In3Ga3P5Sb (Pm)

In3Ga3P5Sb was built from In3Ga3As5Sb (Pm; itself made from InGaAs2 by substitution) by replacing As by P.

How was it computed?
Structure relaxed by PBE in the program VASP. Also run on that structure: the hybrid HSE03 (VASP) and MS2 (GPAW). Relaxed separately: the machine-learned potential PET-OMat-S.

Computing times, on virtual CPUs of a shared server
Method | k-points | One run
PBE (VASP) | 3×6×3 | not given
MS2 (GPAW) | 3×6×3 | 3.5 min on 4 CPUs
HSE03 (VASP) | 2×3×1 | not given
PET-OMat-S | n/a | under 1 s on 1 CPU
One run is the wall time to compute the 12-atom cell from scratch, at fixed geometry with those k-points, plus any analysis of its bands, orbitals and charges, which differs between methods.

The formation energy's elemental references include orthorhombic P.

Where are the atoms?
The crystal is monoclinic (Pm). Its primitive cell in extended XYZ format, in Å:
12
Lattice="-0.0636 0 -7.1825 0 4.1329 0 10.1133 0 0.0089" pbc="T T T"
Ga 1.817 2.066 -1.052
Ga 4.975 2.066 -3.601
Ga 8.38 2.066 -5.992
P 4.24 0 -4.701
P 0.729 2.066 -6.077
P 7.602 0 -7.058
P 4.227 2.066 -1.249
P 7.397 2.066 -3.718
In 1.692 0 -4.926
In 5.045 0 -7.145
In 8.205 0 -2.402
Sb 0.87 0 -2.307

What is known of its stability?
At 0 K, PET-OMat-S finds no imaginary vibration in a supercell of 24 atoms.

What does the calculation predict?
Property | Method and value
Band gap (eV) | PBE gives 0.00, HSE03 gives 0.60, MS2 gives 0.33
Formation energy (eV/atom) | PBE gives −0.235, PET-OMat-S gives −0.237
Volume per atom (Å³) | PBE gives 25.02, PET-OMat-S gives 25.02
Bulk modulus (GPa) | PET-OMat-S gives 59

It has no band gap in PBE. The tight-binding model GFN1-xTB has no result, as it failed a test of convergence.